Relaxed structures: BaCaV2O6

In BaCaV2O6, the spins of the V atoms were started parallel, alternating in sign from one plane of V to the next, or absent. The atoms, the lattice and the sizes of the moments relaxed in each state.

BaCaV2O6 (P4/mmm), spins ferromagnetic, unstable to distortion according to a learned potential, relaxed in PBE (VASP):
{"group": "P4/mmm", "cell": {"a": 3.89, "c": 7.756}, "sites": [["Ba", "1a", 0, 0, 0], ["Ca", "1b", 0, 0, 0.5], ["O", "1c", 0.5, 0.5, 0], ["O", "1d", 0.5, 0.5, 0.5], ["O", "4i", 0, 0.5, 0.2653], ["V", "2h", 0.5, 0.5, 0.2607]]}

BaCaV2O6 (started in P4/mmm), spins alternating (001) planes, relaxed in PBE (VASP):
{"group": "P4mm", "cell": {"a": 3.889, "c": 7.76}, "sites": [["Ba", "1a", 0, 0, 0], ["Ca", "1a", 0, 0, 0.5], ["O", "1b", 0.5, 0.5, 0.0001], ["O", "1b", 0.5, 0.5, 0.5], ["O", "2c", 0, 0.5, 0.2652], ["O", "2c", 0, 0.5, 0.7348], ["V", "1b", 0.5, 0.5, 0.2605], ["V", "1b", 0.5, 0.5, 0.7395]]}

BaCaV2O6 (P4/mmm), no spin, relaxed in PBE (VASP):
{"group": "P4/mmm", "cell": {"a": 3.889, "c": 7.758}, "sites": [["Ba", "1a", 0, 0, 0], ["Ca", "1b", 0, 0, 0.5], ["O", "1c", 0.5, 0.5, 0], ["O", "1d", 0.5, 0.5, 0.5], ["O", "4i", 0, 0.5, 0.2653], ["V", "2h", 0.5, 0.5, 0.2607]]}
